Sn2Hg2SeTe3 (I4/mmm)

Sn2Hg2SeTe3 was modelled from Sn2Ge2SeTe3 (I4/mmm; itself made from GeTe by substitution) by replacing Ge by Hg.

Method
VASP relaxed the cell in r2SCAN, with PBE PAW potentials (Se, Sn_d, Te, Hg), a 500 eV cutoff, Gaussian smearing of 0.1 eV. A copy was also relaxed with PBEsol (VASP) and the machine-learned potential PET-OMAD-S.

Computing times, on virtual CPUs of a shared Intel Xeon server
Method | k-points | One run
r2SCAN (VASP) | 8×8×8 | 5.1 min on 16 CPUs
PBEsol (VASP) | 8×8×8 | 4.1 min on 2 CPUs
PET-OMAD-S | n/a | under 1 s on 1 CPU
One run is the wall time to compute the 8-atom cell from scratch, at fixed geometry with those k-points, plus any analysis of its bands, orbitals and charges, which differs between methods.

A machine-learned potential finds that this structure, once disturbed, distorts and gains at least 30 meV per atom. The density of states is a broadened average over interpolated bands, and can be 20% or more from the value at the Fermi level itself.

Properties
Property | r2SCAN | PBEsol | PET-OMAD-S
Formation energy (eV/atom) | −0.183 | −0.198 | −0.202
Volume per atom (Å³) | 28.91 | 27.81 | 27.73
Bulk modulus (GPa) | n/a | n/a | 49
Density of states at E_F (states/eV per atom) | 0.32 | 0.35 | n/a

It has no band gap in r2SCAN.

Stability
At 0 K, PET-OMAD-S finds it unstable, with imaginary vibration at the zone centre (down to 53i cm⁻¹).

Structure
The crystal is tetragonal (I4/mmm). Its primitive cell in extended XYZ format, in Å:
8
Lattice="-3.0416 3.0416 6.2494 3.0416 -3.0416 6.2494 3.0416 3.0416 -6.2494" pbc="T T T"
Hg 0 0 3.022
Hg 0 0 9.477
Se 0 0 0
Sn 0 3.042 0
Sn 3.042 0 0
Te 3.042 0 3.125
Te 0 3.042 3.125
Te 0 0 6.249